Tetragonal Al5AsSb4 from first principles

This crystal was derived from In5AsSb4 (P4/mmm; itself made from InSb by substitution) by replacing In by Al.

Method
Structure relaxed by LDA in our DFT code. Relaxed separately: the machine-learned potential PET-OMAD-S.

Computing times, on virtual CPUs of a shared Intel Xeon (Granite Rapids) server
Method | k-points | One run
LDA (our DFT code) | 10×10×2 | 72 s on 1 CPU
LAK (VASP) | 10×10×2 | not given
PET-OMAD-S | n/a | under 1 s on 1 CPU
One run is the wall time to compute the 10-atom cell from scratch, at fixed geometry with those k-points, plus any analysis of its bands, orbitals and charges, which differs between methods.

The cell's proportions changed by 22% as it relaxed. A machine-learned potential finds that this structure, once disturbed, distorts and gains at least 213 meV per atom. The density of states is a broadened average over interpolated bands, and can be 20% or more from the value at the Fermi level itself.

Structure
The crystal is tetragonal (P4/mmm). Its primitive cell in POSCAR format:
Al5AsSb4
1.0
3.3775 0 0
0 3.3775 0
0 0 17.9205
As Al Sb
1 5 4
Direct
0.5 0.5 0
0 0 0.9205
0 0 0.0795
0 0 0.2935
0 0 0.5
0 0 0.7065
0.5 0.5 0.1904
0.5 0.5 0.3964
0.5 0.5 0.6036
0.5 0.5 0.8096

Properties
Property | LDA | PET-OMAD-S
Formation energy (eV/atom) | 0.153 | 0.153
Volume per atom (Å³) | 20.44 | 20.94
Density of states at E_F (states/eV per atom) | 0.44 | n/a

It has no band gap in LDA. With 13×13×3 k-points in place of 10×10×2, LDA gives a density of states at E_F of 0.52 states/eV per atom.

Stability
At 0 K, PET-OMAD-S finds almost no stiffness against one strain. In LDA it is unstable against its elements.